Relaxed structures: BaSr2Zn

In BaSr2Zn, every Zn atom was replaced by Mg, Cu or Ga. Each began in the structure of BaSr2Zn, and the atoms and the lattice relaxed within its symmetry.

BaSr2Cu (P4mm), relaxed in PBEsol:
{"group": "P4mm", "cell": {"a": 3.893, "c": 10.25}, "sites": [["Ba", "1a", 0, 0, 0.0084], ["Cu", "1b", 0.5, 0.5, 0.1913], ["Sr", "1a", 0, 0, 0.3579], ["Sr", "1b", 0.5, 0.5, 0.6744]]}

BaSr2Ga (P4mm), relaxed in PBEsol:
{"group": "P4mm", "cell": {"a": 4.006, "c": 10.28}, "sites": [["Ba", "1a", 0, 0, 0.0043], ["Ga", "1b", 0.5, 0.5, 0.1958], ["Sr", "1a", 0, 0, 0.3606], ["Sr", "1b", 0.5, 0.5, 0.6712]]}

BaSr2Mg (P4mm), held on the lattice of BaSr2Zn, relaxed in r2SCAN:
{"group": "P4mm", "cell": {"a": 4.101, "c": 10.545}, "sites": [["Ba", "1a", 0, 0, 0.9831], ["Mg", "1b", 0.5, 0.5, 0.1944], ["Sr", "1a", 0, 0, 0.3827], ["Sr", "1b", 0.5, 0.5, 0.6718]]}

BaSr2Mg (P4mm), held on the lattice of BaSr2Zn, relaxed in PBEsol:
{"group": "P4mm", "cell": {"a": 4.014, "c": 10.25}, "sites": [["Ba", "1a", 0, 0, 0.9777], ["Mg", "1b", 0.5, 0.5, 0.1917], ["Sr", "1a", 0, 0, 0.3876], ["Sr", "1b", 0.5, 0.5, 0.675]]}
